Tetragonal CaPt2Sn from first principles

CaPt2Sn was derived from CaPd2Sn (P4/mmm) by replacing Pd by Pt.

r2SCAN: meta-GGA DFT (our DFT code), gave the structure
HSE06: hybrid DFT (our DFT code), relaxed for itself

Computing times, on virtual CPUs of a shared AMD EPYC server
Method | k-points | One run
r2SCAN (our DFT code) | 8×8×11 | 33 s on 1 CPU
r2SCAN (VASP) | 8×8×11 | not given
r2SCAN+SOC (our DFT code) | 8×8×11 | 48 s on 1 CPU
HSE06 (our DFT code) | 7×7×9 | 24 s on 4 CPUs
One run is the wall time to compute the 4-atom cell from scratch, at fixed geometry with those k-points, plus any analysis of its bands, orbitals and charges, which differs between methods.

The plasma energy is the unscreened one, from the bands' slopes on the Fermi surface, which was sampled on a fine grid of its own, and not on the k-mesh. It is not the plasmon's energy, which is shifted by transitions between bands. Among metals that have been measured, Drude fits to optical data mostly come within 10% of such values for simple and noble metals. They are up to about 40% lower for transition metals and their compounds, and lower still for strongly correlated ones. The mean over directions is a root mean square. Spin-orbit coupling can matter with Pt: in tests on metals with 5d elements, it lowered the plasma energy by 5% typically and 17% at most. The product ρλ of resistivity and mean free path follows from the Fermi surface alone, which was sampled on a fine grid of its own, and not on the k-mesh. It assumes one mean free path λ for all electrons, and gives neither ρ nor λ by itself. The smaller it is, the less resistivity a thin film's or wire's surfaces add. As a guide to real films it is rough: among metals that have been measured, fits to resistivity against thickness match it for some, and are larger for most, at times tenfold. The mean over directions is a harmonic one. Spin-orbit coupling can matter with Pt: in tests on W and Pt, it raised ρλ by 10 to 25%. HSE06 tends to make a metal's bands too wide and its moments too large, so a GGA is often nearer to measurement.

The crystal is tetragonal (P4/mmm). Its primitive cell in POSCAR format:
CaPt2Sn
1.0
4.5921 0 0
0 4.5921 0
0 0 3.6142
Ca Pt Sn
1 2 1
Direct
0 0 0
0 0.5 0.5
0.5 0 0.5
0.5 0.5 0

At 0 K, HSE06 finds no imaginary vibration at the zone centre.

Method | Formation energy (eV/atom) | Volume per atom (Å³) | Drude plasma energy (mean over directions), in eV | Resistivity times mean free path, ρλ (mean over directions), in 10⁻¹⁶ Ω m²
r2SCAN | −0.691 | 19.05 | 6.49 | 10.9
HSE06 | −0.733 | 19.05 | n/a | n/a

It has no band gap in r2SCAN. It has none in HSE06 either.